Relaxed structures: TiCoNi2Al2

Films of TiCoNi2Al2 with (11-20) faces were cut to different thicknesses. Each has the bulk's composition, and bare surfaces. The in-plane lattice was held at the bulk's, and all atoms relaxed.

The (11-20) surface of TiCoNi2Al2 (P3m1), 4.1 Å film, relaxed in PBE (Quantum ESPRESSO):
12
Lattice="5.1011 0 0 0 7.1187 0 0 0 15.0544" pbc="T T F"
Al 4.195 1.147 6.428
Al 2.591 3.571 6.428
Ti 0.906 5.937 6.511
Ni 0.034 3.501 6.598
Ni 3.419 5.912 6.613
Co 1.607 1.288 6.675
Ni 3.419 2.352 8.442
Co 1.607 4.847 8.38
Ti 0.906 2.377 8.544
Ni 0.034 7.06 8.456
Al 2.591 0.012 8.627
Al 4.195 4.707 8.626

The (11-20) surface of TiCoNi2Al2 (P3m1), 6.2 Å film, relaxed in PBE (Quantum ESPRESSO):
18
Lattice="5.1011 0 0 0 7.1187 0 0 0 17.1087" pbc="T T F"
Al 4.22 1.169 6.437
Al 2.578 3.564 6.456
Ti 0.882 5.958 6.463
Co 1.65 1.205 6.622
Ni 0.025 3.539 6.602
Ni 3.395 5.932 6.64
Al 2.557 0.022 8.554
Ti 0.887 2.348 8.554
Ni 3.41 2.387 8.554
Al 4.229 4.722 8.554
Co 1.629 4.804 8.554
Ni 0.045 7.049 8.554
Co 1.65 1.205 10.487
Ni 0.025 3.539 10.506
Ni 3.395 5.932 10.469
Ti 0.882 5.958 10.645
Al 4.22 1.169 10.672
Al 2.578 3.564 10.652

The (11-20) surface of TiCoNi2Al2 (P3m1), 8.2 Å film, relaxed in PBE (Quantum ESPRESSO):
24
Lattice="5.1011 0 0 0 7.1187 0 0 0 19.1631" pbc="T T F"
Al 4.198 1.168 6.439
Al 2.599 3.559 6.452
Ti 0.878 5.961 6.458
Co 1.633 1.211 6.641
Ni 0.035 3.542 6.594
Ni 3.385 5.934 6.66
Ti 0.886 2.359 8.526
Co 1.665 4.769 8.514
Ni 0.024 7.081 8.548
Al 2.545 0.016 8.573
Ni 3.407 2.382 8.601
Al 4.249 4.728 8.557
Co 1.665 1.21 10.649
Al 4.249 1.169 10.606
Ni 0.024 3.521 10.615
Al 2.545 3.576 10.59
Ti 0.886 5.918 10.637
Ni 3.407 5.942 10.562
Ni 3.385 2.374 12.504
Co 1.633 4.771 12.522
Ni 0.035 7.101 12.569
Al 2.599 0 12.711
Ti 0.878 2.402 12.705
Al 4.198 4.728 12.725
